Tl3BiSe4 (I4/mmm)

Tl3BiSe4 was modelled from In3BiTe4 (I4/mmm) by replacing In by Tl, then replacing Te by Se.

Our DFT code relaxed the cell in r2SCAN, with our DFT code's soft PAW datasets, plane waves to 500 eV, Gaussian smearing of 0.1 eV. A copy was also relaxed with the hybrid HSE06 (our DFT code), PBEsol (our DFT code) and r2SCAN+SOC (our DFT code).

Computing times, on virtual CPUs of a shared AMD EPYC server
Method | k-points | One run
r2SCAN (our DFT code) | 8×8×8 | 86 s on 1 CPU
PBEsol (our DFT code) | 8×8×8 | 59 s on 1 CPU
r2SCAN+SOC (our DFT code) | 8×8×8 | 66 s on 4 CPUs
OFR2 (VASP) | 8×8×8 | not given
HSE06 (our DFT code) | 7×7×7 | 54 s on 12 CPUs
HSEsol (our DFT code) | 7×7×7 | 46 s on 12 CPUs
One run is the wall time to compute the 8-atom cell from scratch, at fixed geometry with those k-points, plus any analysis of its bands, orbitals and charges, which differs between methods.

A machine-learned potential finds that this structure, once disturbed, distorts and gains at least 5 meV per atom. HSE06 tends to make a metal's bands too wide and its moments too large, so a GGA is often nearer to measurement. The density of states is a broadened average over interpolated bands, and can be 20% or more from the value at the Fermi level itself.

data_Tl3BiSe4
_symmetry_space_group_name_H-M 'I4/mmm'
_symmetry_Int_Tables_number 139
_cell_length_a 6.016
_cell_length_b 6.016
_cell_length_c 12.532
_cell_angle_alpha 90
_cell_angle_beta 90
_cell_angle_gamma 90
loop_
_atom_site_label
_atom_site_fract_x
_atom_site_fract_y
_atom_site_fract_z
Tl1 0 0 0.5
Tl2 0 0.5 0.25
Se1 0 0.5 0
Se2 0 0 0.2351
Bi1 0 0 0

Property | r2SCAN | HSE06 | PBEsol | r2SCAN+SOC
Formation energy (eV/atom) | −0.369 | −0.290 | −0.299 | −0.313
Volume per atom (Å³) | 28.35 | 28.37 | 27.17 | 28.05
Bulk modulus (GPa) | n/a | 41 | 48 | n/a
Density of states at E_F (states/eV per atom) | 0.44 | 0.39 | 0.44 | 0.39
Shear modulus (GPa) | n/a | n/a | 15 | n/a
Debye temperature from elasticity (K) | n/a | n/a | 147 | n/a
Highest phonon at Γ (cm⁻¹) | 125 | n/a | 125 | n/a

It has no band gap in r2SCAN, and the states at the Fermi level are mainly Se p and Tl s. It has none in HSE06 or HSEsol either.

At 0 K, r2SCAN finds it unstable, with imaginary vibration at the zone centre (down to 41i cm⁻¹), though PBEsol finds no imaginary vibration at the zone centre.